Relaxed structures: NbMoSe4

One point defect at a time was put into NbMoSe4: Nb vacancy; Se-on-Mo antisite; Nb-on-Mo antisite. The perfect cell has 36 atoms. Its lattice was held, and the atoms relaxed.

A neutral Nb vacancy in NbMoSe4 (Cm), 36-atom cell, relaxed in PBE+D3(BJ):
35
Lattice="5.4276 -5.0368 5.6697 -5.4276 -5.0368 -5.6697 7.0633 5.0368 -5.8587" pbc="T T T"
Se 2.914 0.064 -9.4
Nb 1.234 -1.695 -8.651
Se 5.571 -3.358 -7.017
Se 5.552 0.023 -7.03
Se 5.552 3.335 -7.03
Se -0.692 -1.673 -6.929
Se 2.599 -1.658 -6.452
Mo 0.828 -3.358 -5.768
Mo 7.07 1.679 -5.838
Mo 0.803 -0.034 -5.705
Se 5.251 -4.96 -4.177
Se 5.251 -1.755 -4.177
Se 5.095 1.679 -4.218
Se -1.092 -3.358 -4.101
Se 8.341 -1.743 -3.73
Se 8.482 1.679 -3.714
Se 2.237 -6.712 -3.62
Se 2.208 -3.358 -3.634
Se 2.237 -0.004 -3.62
Nb 6.662 0.016 -2.981
Nb 0.419 -5.05 -2.882
Nb 0.419 -1.665 -2.882
Se 4.843 -3.358 -1.268
Se 4.735 -0.006 -1.259
Se 7.863 -3.358 -0.866
Se 8.026 -0.021 -0.782
Se 1.794 -8.395 -0.702
Se 1.807 -4.995 -0.714
Se 1.807 -1.72 -0.714
Mo 0.035 -6.688 -0.058
Mo 0.035 -0.028 -0.058
Mo 6.23 -1.645 -0.036
Se 4.272 -5.04 1.592
Se 4.272 -1.675 1.592
Nb 5.845 -3.358 2.768

A neutral Se-on-Mo antisite in NbMoSe4 (Cm), 36-atom cell, relaxed in PBE+D3(BJ):
36
Lattice="5.4276 -5.0368 5.6697 -5.4276 -5.0368 -5.6697 7.0633 5.0368 -5.8587" pbc="T T T"
Se 3.056 -0.051 -9.223
Nb 1.212 -1.709 -8.527
Se 5.49 -3.232 -7.185
Se 5.525 -0.054 -7.058
Se 5.674 3.24 -7.061
Se -0.733 -1.688 -6.881
Se 2.606 -1.676 -6.407
Mo 0.82 -3.37 -5.773
Mo 7.064 -1.651 -5.835
Mo 0.804 -0.011 -5.745
Se 6.966 -4.37 -5.466
Se 5.108 -1.676 -4.185
Se 5.157 1.676 -4.205
Se -1.14 -3.403 -4.142
Se 5.021 -5.089 -4.018
Se 2.243 -6.687 -3.664
Se 2.245 -3.407 -3.666
Se 8.476 -1.69 -3.692
Se 8.44 1.677 -3.736
Se 2.202 -0.004 -3.615
Nb 0.433 -1.765 -2.993
Nb 6.654 -0.021 -2.967
Nb 0.411 -5.054 -2.909
Nb 6.636 -3.323 -2.934
Se 4.73 -0.012 -1.281
Se 4.71 -3.348 -1.222
Se 1.839 -8.306 -0.83
Se 8.012 -3.358 -0.775
Se 1.682 -1.817 -0.77
Se 8.03 -0.012 -0.816
Se 1.802 -5.095 -0.726
Mo 6.245 -1.68 -0.089
Mo 0.006 -3.514 -0.018
Se 4.283 -1.652 1.519
Se 4.308 -5.047 1.595
Nb 5.845 -3.294 2.702

A neutral Nb-on-Mo antisite in NbMoSe4 (Cm), 36-atom cell, relaxed in PBE+D3(BJ):
36
Lattice="5.4276 -5.0368 5.6697 -5.4276 -5.0368 -5.6697 7.0633 5.0368 -5.8587" pbc="T T T"
Nb 1.636 0 -11.463
Se 3.054 0 -9.337
Nb 1.232 -1.691 -8.618
Se 5.577 -3.32 -7.046
Se 5.539 0 -7.045
Se 5.577 3.32 -7.046
Se -0.694 -1.687 -6.917
Se 2.596 -1.684 -6.448
Mo 7.069 -1.609 -5.845
Mo 0.819 0 -5.762
Mo 7.069 1.609 -5.845
Mo 0.82 -3.357 -5.742
Se 5.13 -1.689 -4.193
Se 5.13 1.689 -4.193
Se 5.102 -5.037 -4.146
Se -1.141 -3.383 -4.121
Se 8.472 -1.689 -3.718
Se 8.472 1.689 -3.718
Se 2.244 -6.692 -3.64
Se 2.244 -3.381 -3.64
Se 2.196 0 -3.624
Nb 6.671 0 -3.033
Nb 0.416 -5.037 -2.886
Nb 6.66 -3.346 -2.949
Nb 0.423 -1.745 -2.948
Se 4.76 0 -1.28
Se 4.733 -3.349 -1.248
Se 8.023 -3.353 -0.778
Se 8.005 0 -0.819
Se 1.76 -8.36 -0.73
Se 1.804 -5.037 -0.715
Se 1.76 -1.714 -0.73
Mo 6.247 -1.679 -0.073
Se 4.287 -1.654 1.549
Se 4.325 -5.037 1.578
Nb 5.85 -3.292 2.722
